Relaxed structures: Ag2Zn5Al

One point defect at a time was put into Ag2Zn5Al: Ag-on-Al antisite; Zn vacancy (next to 4 Ag and 8 Zn); Ag vacancy. The perfect cell has 32 atoms. Its lattice was held, and the atoms relaxed.

Ag2Zn5Al (I4/mmm), relaxed in r2SCAN+SOC:
{"group": "I4/mmm", "cell": {"a": 5.547, "c": 7.846}, "sites": [["Ag", "4c", 0, 0.5, 0], ["Al", "2a", 0, 0, 0], ["Zn", "2b", 0, 0, 0.5], ["Zn", "8f", 0.25, 0.25, 0.25]]}

A neutral Ag-on-Al antisite in Ag2Zn5Al (I4/mmm), 32-atom cell, relaxed in r2SCAN:
{"group": "I4/mmm", "cell": {"a": 7.845, "c": 15.697}, "sites": [["Ag", "2b", 0, 0, 0.5], ["Ag", "8f", 0.25, 0.25, 0.25], ["Ag", "8h", 0.2446, 0.2446, 0], ["Al", "2a", 0, 0, 0], ["Al", "4d", 0, 0.5, 0.25], ["Zn", "4c", 0, 0.5, 0], ["Zn", "4e", 0, 0, 0.2539], ["Zn", "16n", 0, 0.2473, 0.1268], ["Zn", "16n", 0, 0.2522, 0.3757]]}

A neutral Ag-on-Al antisite in Ag2Zn5Al (I4/mmm), 32-atom cell, relaxed in PBEsol:
{"group": "I4/mmm", "cell": {"a": 7.796, "c": 15.652}, "sites": [["Ag", "2b", 0, 0, 0.5], ["Ag", "8f", 0.25, 0.25, 0.25], ["Ag", "8h", 0.2446, 0.2446, 0], ["Al", "2a", 0, 0, 0], ["Al", "4d", 0, 0.5, 0.25], ["Zn", "4c", 0, 0.5, 0], ["Zn", "4e", 0, 0, 0.2532], ["Zn", "16n", 0, 0.2478, 0.1266], ["Zn", "16n", 0, 0.2512, 0.3759]]}

A neutral Ag-on-Al antisite in Ag2Zn5Al (I4/mmm), 32-atom cell, relaxed in r2SCAN+SOC:
{"group": "I4/mmm", "cell": {"a": 7.845, "c": 15.691}, "sites": [["Ag", "2b", 0, 0, 0.5], ["Ag", "8f", 0.25, 0.25, 0.25], ["Ag", "8h", 0.2445, 0.2445, 0], ["Al", "2a", 0, 0, 0], ["Al", "4d", 0, 0.5, 0.25], ["Zn", "4c", 0, 0.5, 0], ["Zn", "4e", 0, 0, 0.2538], ["Zn", "16n", 0, 0.2475, 0.1268], ["Zn", "16n", 0, 0.2522, 0.3757]]}

A neutral Zn vacancy (next to 4 Ag and 8 Zn) in Ag2Zn5Al (I4/mmm), 32-atom cell, relaxed in r2SCAN:
{"group": "I4/mmm", "cell": {"a": 7.845, "c": 15.697}, "sites": [["Ag", "8f", 0.25, 0.25, 0.25], ["Ag", "8h", 0.2484, 0.2484, 0.5], ["Al", "4c", 0, 0.5, 0], ["Al", "4e", 0, 0, 0.2541], ["Zn", "2a", 0, 0, 0], ["Zn", "4d", 0, 0.5, 0.25], ["Zn", "16n", 0, 0.2482, 0.3769], ["Zn", "16n", 0, 0.2482, 0.126]]}

A neutral Zn vacancy (next to 4 Ag and 8 Zn) in Ag2Zn5Al (I4/mmm), 32-atom cell, relaxed in PBEsol:
{"group": "I4/mmm", "cell": {"a": 7.796, "c": 15.652}, "sites": [["Ag", "8f", 0.25, 0.25, 0.25], ["Ag", "8h", 0.2483, 0.2483, 0.5], ["Al", "4c", 0, 0.5, 0], ["Al", "4e", 0, 0, 0.2531], ["Zn", "2a", 0, 0, 0], ["Zn", "4d", 0, 0.5, 0.25], ["Zn", "16n", 0, 0.247, 0.3771], ["Zn", "16n", 0, 0.2487, 0.1258]]}

A neutral Zn vacancy (next to 4 Ag and 8 Zn) in Ag2Zn5Al (I4/mmm), 32-atom cell, relaxed in r2SCAN+SOC:
{"group": "I4/mmm", "cell": {"a": 7.845, "c": 15.691}, "sites": [["Ag", "8f", 0.25, 0.25, 0.25], ["Ag", "8h", 0.2486, 0.2486, 0.5], ["Al", "4c", 0, 0.5, 0], ["Al", "4e", 0, 0, 0.2541], ["Zn", "2a", 0, 0, 0], ["Zn", "4d", 0, 0.5, 0.25], ["Zn", "16n", 0, 0.2482, 0.3769], ["Zn", "16n", 0, 0.2483, 0.1261]]}

A neutral Ag vacancy in Ag2Zn5Al (I4/mmm), 32-atom cell, relaxed in r2SCAN:
{"group": "Fmmm", "cell": {"a": 11.095, "b": 11.095, "c": 15.697}, "sites": [["Ag", "4a", 0, 0, 0], ["Ag", "8e", 0.25, 0.25, 0], ["Ag", "8f", 0.25, 0.25, 0.25], ["Ag", "8i", 0, 0, 0.254], ["Al", "8d", 0.25, 0, 0.25], ["Al", "8h", 0, 0.2474, 0.5], ["Zn", "8c", 0, 0.25, 0.25], ["Zn", "8g", 0.2443, 0, 0.5], ["Zn", "32p", 0.1217, 0.1218, 0.3799], ["Zn", "32p", 0.1246, 0.1242, 0.1264]]}

A neutral Ag vacancy in Ag2Zn5Al (I4/mmm), 32-atom cell, relaxed in PBEsol:
{"group": "Fmmm", "cell": {"a": 11.026, "b": 11.026, "c": 15.652}, "sites": [["Ag", "4a", 0, 0, 0], ["Ag", "8e", 0.25, 0.25, 0], ["Ag", "8f", 0.25, 0.25, 0.25], ["Ag", "8i", 0, 0, 0.2534], ["Al", "8d", 0.25, 0, 0.25], ["Al", "8h", 0, 0.2464, 0.5], ["Zn", "8c", 0, 0.25, 0.25], ["Zn", "8g", 0.2439, 0, 0.5], ["Zn", "32p", 0.1218, 0.1218, 0.3795], ["Zn", "32p", 0.1247, 0.1242, 0.1262]]}

A neutral Ag vacancy in Ag2Zn5Al (I4/mmm), 32-atom cell, relaxed in r2SCAN+SOC:
{"group": "Fmmm", "cell": {"a": 11.095, "b": 11.095, "c": 15.691}, "sites": [["Ag", "4a", 0, 0, 0], ["Ag", "8e", 0.25, 0.25, 0], ["Ag", "8f", 0.25, 0.25, 0.25], ["Ag", "8i", 0, 0, 0.2537], ["Al", "8d", 0.25, 0, 0.25], ["Al", "8h", 0, 0.2472, 0.5], ["Zn", "8c", 0, 0.25, 0.25], ["Zn", "8g", 0.244, 0, 0.5], ["Zn", "32p", 0.1216, 0.1218, 0.3797], ["Zn", "32p", 0.1247, 0.1243, 0.1263]]}
